Li3Sc3Ag3Al2Ga (Imm2)

This crystal was derived from LiScAuAl (F-43m) by replacing Au by Ag, then replacing 33.3% of the Al by Ga in an ordered pattern.

r2SCAN: meta-GGA DFT (our DFT code), gave the structure
PBEsol: plane-wave DFT (our DFT code), relaxed for itself
Hartree-Fock+SOC: Hartree-Fock theory (our DFT code), relaxed for itself

Computing times, on virtual CPUs of a shared AMD EPYC server
Method | k-points | One run
r2SCAN (our DFT code) | 6×6×6 | 1.8 min on 1 CPU
r2SCAN (GPAW) | 6×6×6 | not given
PBEsol (our DFT code) | 6×6×6 | 70 s on 1 CPU
r2SCAN-L (VASP) | 6×6×6 | not given
SCAN (VASP) | 6×6×6 | not given
HSE06 (our DFT code) | 4×4×4 | 2.1 min on 2 CPUs
Hartree-Fock+SOC (our DFT code) | 4×4×4 | 27 min on 16 CPUs
One run is the wall time to compute the 12-atom cell from scratch, at fixed geometry with those k-points, plus any analysis of its bands, orbitals and charges, which differs between methods. Semilocal runs correct the energies, forces and stresses of HSE06 (our DFT code) and Hartree-Fock+SOC (our DFT code) for a coarse k-mesh, and a single run's time leaves them out.

Hartree-Fock is exact exchange with no correlation, and so no screening.

data_Li3Sc3Ag3Al2Ga
_symmetry_space_group_name_H-M 'Imm2'
_symmetry_Int_Tables_number 44
_cell_length_a 4.555
_cell_length_b 13.667
_cell_length_c 6.443
_cell_angle_alpha 90
_cell_angle_beta 90
_cell_angle_gamma 90
loop_
_atom_site_label
_atom_site_fract_x
_atom_site_fract_y
_atom_site_fract_z
Li1 0 0 0.9961
Li2 0 0.335 0.002
Ga1 0 0.5 0.2506
Al1 0 0.1668 0.2499
Sc1 0.5 0 0.2476
Sc2 0 0.1659 0.751
Ag1 0 0 0.4954
Ag2 0 0.3315 0.5023

Band gap (eV): r2SCAN gives 0.02, PBEsol gives 0.02
Formation energy (eV/atom): r2SCAN gives −0.376, PBEsol gives −0.385
Volume per atom (Å³): r2SCAN gives 16.71, PBEsol gives 16.35, Hartree-Fock+SOC gives 18.51
Bulk modulus (GPa): PBEsol gives 83
Shear modulus (GPa): PBEsol gives 51
Debye temperature from elasticity (K): PBEsol gives 412

The r2SCAN gap is so narrow that the bands may be crossed or inverted. The machine-learned potential MACE-MPA-0 disagrees on the shear modulus, giving 35 GPa.

At 0 K, r2SCAN finds no imaginary vibration at the zone centre.